Relaxed structures: BaCaNi

Films of BaCaNi with (010) faces were cut to different thicknesses. Each has the bulk's composition, and bare surfaces. Indices refer to the conventional cell of the ordered crystal (P21/m). The in-plane lattice was held at the bulk's, and all atoms relaxed.

BaCaNi (P21/m), relaxed in PBEsol (VASP):
{"group": "P2_1/m", "cell": {"a": 5.941, "b": 4.157, "c": 8.131, "beta": 99.97}, "sites": [["Ba", "2e", 0.204, 0.75, 0.3172], ["Ca", "2e", 0.325, 0.75, 0.8618], ["Ni", "2e", 0.1103, 0.25, 0.0305]]}

The (010) surface of BaCaNi (P21/m), 4.2 Å film, relaxed in r2SCAN (VASP):
6
Lattice="8.3697 -0.0272 0 -1.0787 6.0318 0 0 0 15.0787" pbc="T T F"
Ca 0.385 3.868 6.302
Ba 4.956 5.028 6.426
Ni 0.087 0.911 6.894
Ni 7.204 5.093 8.185
Ba 2.335 0.976 8.652
Ca 6.906 2.137 8.776

The (010) surface of BaCaNi (P21/m), 4.2 Å film, relaxed in PBEsol (VASP):
6
Lattice="8.1304 -0.0001 0 -1.0289 5.8508 0 0 0 15.0787" pbc="T T F"
Ca 0.389 3.78 6.303
Ba 4.803 4.879 6.429
Ni 0.108 0.892 6.869
Ni 6.993 4.958 8.21
Ba 2.298 0.972 8.65
Ca 6.713 2.07 8.776

The (010) surface of BaCaNi (P21/m), 6.2 Å film, relaxed in r2SCAN (VASP):
9
Lattice="8.3697 -0.0272 0 -1.0787 6.0318 0 0 0 17.1574" pbc="T T F"
Ba 5.128 5.261 6.152
Ca 0.404 3.698 6.607
Ni 0.062 0.756 7.363
Ba 2.613 1.059 8.579
Ca 6.377 2.187 8.579
Ni 7.115 4.852 8.579
Ni 0.062 0.756 9.794
Ca 0.404 3.698 10.55
Ba 5.128 5.261 11.005

The (010) surface of BaCaNi (P21/m), 6.2 Å film, relaxed in PBEsol (VASP):
9
Lattice="8.1304 -0.0001 0 -1.0289 5.8508 0 0 0 17.1574" pbc="T T F"
Ba 4.916 5.015 6.214
Ca 0.401 3.726 6.619
Ni 0.156 0.701 7.305
Ba 2.587 1.169 8.579
Ca 6.29 2.026 8.579
Ni 6.777 4.726 8.579
Ni 0.156 0.701 9.853
Ca 0.401 3.726 10.538
Ba 4.916 5.015 10.943

The (010) surface of BaCaNi (P21/m), 8.3 Å film, relaxed in r2SCAN (VASP):
12
Lattice="8.3697 -0.0272 0 -1.0787 6.0318 0 0 0 19.236" pbc="T T F"
Ba 4.913 5.147 6.275
Ca 0.221 4.006 6.481
Ni -0.001 0.682 6.902
Ba 2.436 1.249 8.439
Ca 6.734 1.99 8.737
Ni 7.104 5.282 8.674
Ca 0.557 4.015 10.499
Ni 0.187 0.723 10.562
Ba 4.855 4.756 10.797
Ni 7.292 5.323 12.334
Ca 7.07 1.999 12.755
Ba 2.378 0.857 12.961

The (010) surface of BaCaNi (P21/m), 8.3 Å film, relaxed in PBEsol (VASP):
12
Lattice="8.1304 -0.0001 0 -1.0289 5.8508 0 0 0 19.236" pbc="T T F"
Ba 4.775 4.985 6.329
Ca 0.252 3.861 6.525
Ni 0.023 0.694 6.943
Ba 2.403 1.206 8.465
Ni 6.878 5.097 8.694
Ca 6.516 1.971 8.755
Ni 0.224 0.754 10.542
Ca 0.585 3.88 10.481
Ba 4.698 4.645 10.771
Ni 7.078 5.157 12.293
Ca 6.85 1.99 12.711
Ba 2.327 0.866 12.907

The (010) surface of BaCaNi (P21/m), 10.4 Å film, relaxed in r2SCAN (VASP):
15
Lattice="8.3697 -0.0272 0 -1.0787 6.0318 0 0 0 21.3147" pbc="T T F"
Ba 4.996 5.15 6.175
Ca 0.338 3.983 6.435
Ni 0.051 0.607 6.853
Ba 2.428 1.217 8.447
Ni 7.179 5.195 8.636
Ca 6.858 1.978 8.69
Ni 0.105 0.444 10.657
Ca 0.549 4.091 10.657
Ba 4.813 4.747 10.657
Ca 6.858 1.978 12.625
Ni 7.179 5.195 12.679
Ba 2.428 1.217 12.868
Ni 0.051 0.607 14.462
Ca 0.338 3.983 14.879
Ba 4.996 5.15 15.14

The (010) surface of BaCaNi (P21/m), 10.4 Å film, relaxed in PBEsol (VASP):
15
Lattice="8.1304 -0.0001 0 -1.0289 5.8508 0 0 0 21.3147" pbc="T T F"
Ba 4.844 4.978 6.26
Ca 0.36 3.849 6.476
Ni 0.08 0.636 6.876
Ba 2.39 1.179 8.5
Ca 6.636 1.955 8.708
Ni 6.957 5.044 8.651
Ni 0.141 0.506 10.657
Ca 0.549 3.931 10.657
Ba 4.68 4.637 10.657
Ca 6.636 1.955 12.606
Ni 6.957 5.044 12.664
Ba 2.39 1.179 12.815
Ni 0.08 0.636 14.439
Ca 0.36 3.849 14.839
Ba 4.844 4.978 15.055
